ZrSn3Se8 (R-3m)

ZrSn3Se8 was modelled from ZrSn3S8 (R-3m; itself made from SnS2 by substitution) by replacing S by Se.

Method
We optimised the atoms and lattice with plane-wave PBEsol in VASP, keeping the symmetry. For comparison we relaxed it with the machine-learned potential PET-OMat-S.

Computing times, on virtual CPUs of a shared server
Method | k-points | One run
PBEsol (VASP) | 6×6×6 | 2.7 min on 6 CPUs
PET-OMat-S | n/a | under 1 s on 1 CPU
One run is the wall time to compute the 12-atom cell from scratch, at fixed geometry with those k-points, plus any analysis of its bands, orbitals and charges, which differs between methods.

The density of states is a broadened average over interpolated bands, and can be 20% or more from the value at the Fermi level itself. The orbitals' densities at the program's own Fermi level add up to more than the PBEsol density of states. Two such values in three are over 10% too low, and some by half.

Structure
Trigonal, R-3m (No. 166, hexagonal axes), with a = 7.652 Å, c = 18.585 Å
Se 18h (0.1649, 0.3297, 0.0852), 6c (0, 0, 0.2490)
Zr 3b (0, 0, 1/2)
Sn 9e (0, 1/2, 0)

Properties
Property | PBEsol | PET-OMat-S
Formation energy (eV/atom) | −0.538 | −0.553
Volume per atom (Å³) | 26.18 | 27.77
Bulk modulus (GPa) | n/a | 32
Density of states within 0.4 eV of E_F (states/eV per atom) | 0.27 | n/a

It has no band gap in PBEsol, and the states at the Fermi level are mainly Se p.

Stability
At 0 K, PET-OMat-S finds no imaginary vibration at the zone centre.